Crystal record: SrAg4Sn (F-43m)

This crystal was built from CaAu4Sn (F-43m) by replacing Ca by Sr, then replacing Au by Ag.

The geometry is from PBEsol (VASP, 500 eV cutoff) under symmetry constraints. Values from the machine-learned potential PET-OMAD-S, r2SCAN (VASP) and the hybrid B3LYP (VASP) follow a separate relaxation.

Computing times, on virtual CPUs of a shared AMD EPYC server
Method | k-points | One run
PBEsol (VASP) | 9×9×9 | 76 s on 1 CPU
r2SCAN (VASP) | 9×9×9 | 3.8 min on 2 CPUs
HSE06 (VASP) | 8×8×8 | 30 min on 16 CPUs
B3LYP (VASP) | 3×3×3 | 88 s on 12 CPUs
PET-OMAD-S | n/a | under 1 s on 1 CPU
One run is the wall time to compute the 6-atom cell from scratch, at fixed geometry with those k-points, plus any analysis of its bands, orbitals and charges, which differs between methods. HSE06 (VASP) takes its exact exchange from every second k-point along each axis. Semilocal runs correct the energies, forces and stresses of B3LYP (VASP) for a coarse k-mesh, and a single run's time leaves them out.

B3LYP is a global hybrid with parameters that were fitted to molecules.

Property | PBEsol | PET-OMAD-S | r2SCAN | B3LYP
Band gap (eV) | 0.00 | n/a | 0.15 | n/a
Formation energy (eV/atom) | −0.258 | −0.249 | −0.237 | n/a
Volume per atom (Å³) | 20.68 | 20.70 | 21.49 | 23.27
Bulk modulus (GPa) | 77 | 72 | 70 | n/a
Shear modulus (GPa) | 33 | 27 | 30 | n/a
Debye temperature from elasticity (K) | 239 | 215 | 230 | n/a
Highest TO phonon at Γ (cm⁻¹) | 215 | 209 | 202 | n/a

It has no band gap in PBEsol.

At 0 K, PBEsol finds no imaginary vibration at the zone centre.

The crystal is cubic (F-43m). Its primitive cell in extended XYZ format, in Å:
6
Lattice="0 3.9589 3.9589 3.9589 0 3.9589 3.9589 3.9589 0" pbc="T T T"
Sr 0 0 0
Sn 5.938 5.938 5.938
Ag 4.948 2.97 4.948
Ag 4.948 4.948 2.97
Ag 2.97 2.97 2.97
Ag 2.97 4.948 4.948